Orthorhombic PbSiGe2 from first principles

The starting structure is that of SiGe (F-43m), with 1/2 of the Si replaced by Pb in one ordered arrangement.

The geometry is from PBE (GPAW, 550 eV cutoff) under symmetry constraints. Values from the machine-learned potential PET-OMAD-S and PBEsol (our DFT code) follow a separate relaxation.

Computing times, on virtual CPUs of a shared Intel Xeon (Granite Rapids) server
Method | k-points | One run
PBE (GPAW) | 10×5×7 | not given
PBEsol (our DFT code) | 10×5×7 | 86 s on 1 CPU
r2SCAN+SOC (our DFT code) | 10×5×7 | 14 min on 2 CPUs
PET-OMAD-S | n/a | under 1 s on 1 CPU
One run is the wall time to compute the 8-atom cell from scratch, at fixed geometry with those k-points, plus any analysis of its bands, orbitals and charges, which differs between methods.

The density of states is a broadened average over interpolated bands, and can be 20% or more from the value at the Fermi level itself.

data_PbSiGe2
_symmetry_space_group_name_H-M 'Pmn21'
_symmetry_Int_Tables_number 31
_cell_length_a 4.195
_cell_length_b 8.515
_cell_length_c 6.04
_cell_angle_alpha 90
_cell_angle_beta 90
_cell_angle_gamma 90
loop_
_atom_site_label
_atom_site_fract_x
_atom_site_fract_y
_atom_site_fract_z
Si1 0 0.8894 0.9967
Ge1 0 0.6473 0.7846
Ge2 0 0.1011 0.7209
Pb1 0 0.3616 0.9978

At 0 K, PET-OMAD-S finds no imaginary vibration in a supercell of 32 atoms. In PBE it is unstable against its elements.

Formation energy (eV/atom): PBE gives 0.180, PET-OMAD-S gives 0.185, PBEsol gives 0.195
Volume per atom (Å³): PBE gives 26.97, PET-OMAD-S gives 25.81, PBEsol gives 25.80
Bulk modulus (GPa): PET-OMAD-S gives 54
Density of states at E_F (states/eV per atom): PBE gives 0.10, PBEsol gives 0.10

It has no band gap in PBE.